Relaxed structures: Pd2BiSb

In Pd2BiSb, every Pd atom was replaced by Ni or Ag. Each began in the structure of Pd2BiSb, and the atoms and the lattice relaxed within its symmetry.

Pd2BiSb (P-6m2), relaxed in PBEsol (VASP):
{"group": "P-6m2", "cell": {"a": 4.158, "c": 5.654}, "sites": [["Bi", "1e", "2/3", "1/3", 0], ["Pd", "2h", "1/3", "2/3", 0.2569], ["Sb", "1b", 0, 0, 0.5]]}

Pd2BiSb (P-6m2), relaxed in r2SCAN (GPAW):
{"group": "P-6m2", "cell": {"a": 4.181, "c": 5.743}, "sites": [["Bi", "1e", "2/3", "1/3", 0], ["Pd", "2h", "1/3", "2/3", 0.2572], ["Sb", "1b", 0, 0, 0.5]]}

Ag2BiSb (P-6m2), relaxed in PBEsol (VASP):
{"group": "P-6m2", "cell": {"a": 4.456, "c": 5.552}, "sites": [["Ag", "2h", "1/3", "2/3", 0.2546], ["Bi", "1e", "2/3", "1/3", 0], ["Sb", "1b", 0, 0, 0.5]]}

Ag2BiSb (P-6m2), relaxed in r2SCAN (GPAW):
{"group": "P-6m2", "cell": {"a": 4.501, "c": 5.635}, "sites": [["Ag", "2h", "1/3", "2/3", 0.2545], ["Bi", "1e", "2/3", "1/3", 0], ["Sb", "1b", 0, 0, 0.5]]}

Ni2BiSb (P-6m2), held on the lattice of Pd2BiSb, relaxed in PBE (Quantum ESPRESSO):
{"group": "P-6m2", "cell": {"a": 4.22, "c": 5.784}, "sites": [["Bi", "1e", "2/3", "1/3", 0], ["Ni", "2h", "1/3", "2/3", 0.2725], ["Sb", "1b", 0, 0, 0.5]]}

Ni2BiSb (P-6m2), held on the lattice of Pd2BiSb, relaxed in PBEsol (VASP):
{"group": "P-6m2", "cell": {"a": 4.158, "c": 5.654}, "sites": [["Bi", "1e", "2/3", "1/3", 0], ["Ni", "2h", "1/3", "2/3", 0.2693], ["Sb", "1b", 0, 0, 0.5]]}
